Relaxed structures: Cu2InAlO4

Hydrostatic pressure was applied to Cu2InAlO4. The atoms and the lattice relaxed at each pressure.

Cu2InAlO4 (P-6m2), at 2 GPa, relaxed in PBEsol (VASP):
{"group": "P-6m2", "cell": {"a": 3.049, "c": 23.05}, "sites": [["Al", "2g", 0, 0, 0.381], ["Cu", "1c", "1/3", "2/3", 0], ["Cu", "1d", "1/3", "2/3", 0.5], ["Cu", "2i", "2/3", "1/3", 0.2621], ["In", "2g", 0, 0, 0.131], ["O", "2h", "1/3", "2/3", 0.0794], ["O", "2h", "1/3", "2/3", 0.4202], ["O", "2i", "2/3", "1/3", 0.1828], ["O", "2i", "2/3", "1/3", 0.3419]]}

Cu2InAlO4 (P-6m2), at 4 GPa, relaxed in PBEsol (VASP):
{"group": "P-6m2", "cell": {"a": 3.031, "c": 23.026}, "sites": [["Al", "2g", 0, 0, 0.3811], ["Cu", "1c", "1/3", "2/3", 0], ["Cu", "1d", "1/3", "2/3", 0.5], ["Cu", "2i", "2/3", "1/3", 0.2623], ["In", "2g", 0, 0, 0.1311], ["O", "2h", "1/3", "2/3", 0.0792], ["O", "2h", "1/3", "2/3", 0.4204], ["O", "2i", "2/3", "1/3", 0.1831], ["O", "2i", "2/3", "1/3", 0.3419]]}

Cu2InAlO4 (P-6m2), at 6 GPa, relaxed in PBEsol (VASP):
{"group": "P-6m2", "cell": {"a": 3.013, "c": 23.002}, "sites": [["Al", "2g", 0, 0, 0.3812], ["Cu", "1c", "1/3", "2/3", 0], ["Cu", "1d", "1/3", "2/3", 0.5], ["Cu", "2i", "2/3", "1/3", 0.2624], ["In", "2g", 0, 0, 0.1312], ["O", "2h", "1/3", "2/3", 0.0791], ["O", "2h", "1/3", "2/3", 0.4205], ["O", "2i", "2/3", "1/3", 0.1834], ["O", "2i", "2/3", "1/3", 0.3419]]}
